AgZr6Al (P4/mmm)

AgZr6Al was modelled from MgZr6Al (P4/mmm) by replacing Mg by Ag.

PBEsol: plane-wave DFT, gave the structure
HSE06: hybrid DFT, relaxed for itself
PET-OMat-S: machine-learned potential, relaxed for itself

Computing times, on virtual CPUs of a shared AMD EPYC server
Method | k-points | One run
PBEsol | 8×8×4 | 26 s on 1 CPU
r2SCAN | 8×8×4 | 42 s on 1 CPU
HSE06 | 7×7×3 | 82 s on 4 CPUs
PET-OMat-S | n/a | under 1 s on 1 CPU
One run is the wall time to compute the 8-atom cell from scratch, at fixed geometry with those k-points, plus any analysis of its bands, orbitals and charges, which differs between methods.

The resistivity is only the part that phonons cause in a perfect, ordered crystal, by the Boltzmann equation with harmonic phonons and no thermal expansion. In tests, half of 74 compounds measured 1.1 to 2 times r2SCAN's value, or 1.2 to 2.1 times PBEsol's, in part from their defects. A quarter measured more, carbides often several times as much, and a few about a third less than was computed. With a mean free path under about 3 nm a real metal's resistivity begins to saturate. That is left out, and may be why PBEsol puts titanium's and vanadium's about 25% high. The mean over directions is the inverse of the mean conductivity, and is near a polycrystal's value. HSE06 tends to make a metal's bands too wide and its moments too large, so a GGA is often nearer to measurement.

data_AgZr6Al
_symmetry_space_group_name_H-M 'P4/mmm'
_symmetry_Int_Tables_number 123
_cell_length_a 4.335
_cell_length_b 4.335
_cell_length_c 8.669
_cell_angle_alpha 90
_cell_angle_beta 90
_cell_angle_gamma 90
loop_
_atom_site_label
_atom_site_fract_x
_atom_site_fract_y
_atom_site_fract_z
Ag1 0 0 0
Al1 0 0 0.5
Zr1 0.5 0.5 0
Zr2 0.5 0.5 0.5
Zr3 0 0.5 0.2532

Method | Formation energy (eV/atom) | Volume per atom (Å³) | Resistivity from phonons at 300 K (mean over directions), in μΩ cm | Bulk modulus (GPa)
PBEsol | −0.180 | 20.37 | 63.9 | 107
HSE06 | −0.105 | 21.12 | n/a | 101
PET-OMat-S | −0.146 | 21.21 | n/a | 90

It has no band gap in PBEsol, and the states at the Fermi level are mainly Zr d. It has none in HSE06 either.

At 0 K, PBEsol finds no imaginary vibration in a supercell of 144 atoms.